Relaxed structures: NbMoS3Se

Biaxial strain was applied to NbMoS3Se in the (10-10) plane. Positive strain is tensile. The atoms and the rest of the lattice relaxed, so that the only stress is the imposed one.

NbMoS3Se (P3m1), -2.4% biaxial strain in the (10-10) plane, relaxed in rev-vdW-DF2 (VASP):
{"group": "Cm", "cell": {"a": 5.729, "b": 3.201, "c": 12.032, "beta": 90.02}, "sites": [["Mo", "2a", 0.1661, 0.5, 0.7577], ["Nb", "2a", 0.0001, 0, 0.2475], ["S", "2a", 0.1695, 0.5, 0.1159], ["S", "2a", 0.1695, 0.5, 0.3794], ["S", "2a", 0.4974, 0.5, 0.8833], ["Se", "2a", 0.4974, 0.5, 0.6162]]}

NbMoS3Se (P3m1), -1.2% biaxial strain in the (10-10) plane, relaxed in rev-vdW-DF2 (VASP):
{"group": "Cm", "cell": {"a": 5.704, "b": 3.24, "c": 12.18, "beta": 90.01}, "sites": [["Mo", "2a", 0.1666, 0.5, 0.7576], ["Nb", "2a", 0.4998, 0.5, 0.2476], ["S", "2a", 0.1679, 0.5, 0.1176], ["S", "2a", 0.1679, 0.5, 0.3778], ["S", "2a", 0.4989, 0.5, 0.8816], ["Se", "2a", 0.4989, 0.5, 0.6179]]}

NbMoS3Se (P3m1), +1.2% biaxial strain in the (10-10) plane, relaxed in rev-vdW-DF2 (VASP):
{"group": "Cm", "cell": {"a": 5.656, "b": 3.319, "c": 12.476, "beta": 90.01}, "sites": [["Mo", "2a", 0.1674, 0.5, 0.7573], ["Nb", "2a", 0.4995, 0.5, 0.2476], ["S", "2a", 0.0019, 0, 0.8782], ["S", "2a", 0.1647, 0.5, 0.1211], ["S", "2a", 0.1648, 0.5, 0.3744], ["Se", "2a", 0.0017, 0, 0.6213]]}

NbMoS3Se (P3m1), +2.4% biaxial strain in the (10-10) plane, relaxed in rev-vdW-DF2 (VASP):
{"group": "Cm", "cell": {"a": 5.632, "b": 3.358, "c": 12.623, "beta": 90.01}, "sites": [["Mo", "2a", 0.3325, 0, 0.7572], ["Nb", "2a", 0.0003, 0, 0.2477], ["S", "2a", 0.3366, 0, 0.3727], ["S", "2a", 0.3366, 0, 0.1229], ["S", "2a", 0.4971, 0.5, 0.8764], ["Se", "2a", 0.4971, 0.5, 0.623]]}

NbMoS3Se (P3m1), +2.4% biaxial strain in the (10-10) plane, other dimensions held, relaxed in rev-vdW-DF2 (VASP):
{"group": "Cm", "cell": {"a": 5.68, "b": 3.358, "c": 12.623, "beta": 90.0}, "sites": [["Mo", "2a", 0.3325, 0, 0.7571], ["Nb", "2a", 0.0004, 0, 0.2477], ["S", "2a", 0.3358, 0, 0.3724], ["S", "2a", 0.3359, 0, 0.1233], ["S", "2a", 0.4977, 0.5, 0.876], ["Se", "2a", 0.4978, 0.5, 0.6233]]}
